Relaxed structures: Ga2ScN3

A uniaxial stress strained Ga2ScN3 along [11-20]. Positive strain is tensile. The atoms and the rest of the lattice relaxed, so that the only stress is the imposed one.

Ga2ScN3 (P63mc), +0.8% uniaxial strain along [11-20], relaxed in PBE:
{"group": "Cmc2_1", "cell": {"a": 3.343, "b": 5.731, "c": 15.981}, "sites": [["Ga", "4a", 0, 0.333, 0.0027], ["Ga", "4a", 0, 0.3335, 0.6637], ["N", "4a", 0, 0.3321, 0.127], ["N", "4a", 0, 0.3327, 0.4646], ["N", "4a", 0, 0.3328, 0.7867], ["Sc", "4a", 0, 0.3325, 0.3305]]}

Ga2ScN3 (P63mc), +1.6% uniaxial strain along [11-20], relaxed in PBE:
{"group": "Cmc2_1", "cell": {"a": 3.37, "b": 5.717, "c": 15.947}, "sites": [["Ga", "4a", 0, 0.3328, 0.0025], ["Ga", "4a", 0, 0.3337, 0.6636], ["N", "4a", 0, 0.3309, 0.1271], ["N", "4a", 0, 0.332, 0.4646], ["N", "4a", 0, 0.3322, 0.7869], ["Sc", "4a", 0, 0.3316, 0.3302]]}

Ga2ScN3 (P63mc), +2.4% uniaxial strain along [11-20], relaxed in PBE:
{"group": "Cmc2_1", "cell": {"a": 3.396, "b": 5.703, "c": 15.913}, "sites": [["Ga", "4a", 0, 0.3326, 0.0024], ["Ga", "4a", 0, 0.3339, 0.6636], ["N", "4a", 0, 0.3297, 0.1273], ["N", "4a", 0, 0.3314, 0.4647], ["N", "4a", 0, 0.3316, 0.7871], ["Sc", "4a", 0, 0.3307, 0.33]]}

Ga2ScN3 (P63mc), +2.4% uniaxial strain along [11-20], other dimensions held, relaxed in PBE:
{"group": "Cmc2_1", "cell": {"a": 3.396, "b": 5.744, "c": 16.015}, "sites": [["Ga", "4a", 0, 0.3329, 0.0025], ["Ga", "4a", 0, 0.3337, 0.6637], ["N", "4a", 0, 0.3307, 0.1272], ["N", "4a", 0, 0.3319, 0.4645], ["N", "4a", 0, 0.332, 0.787], ["Sc", "4a", 0, 0.3314, 0.33]]}
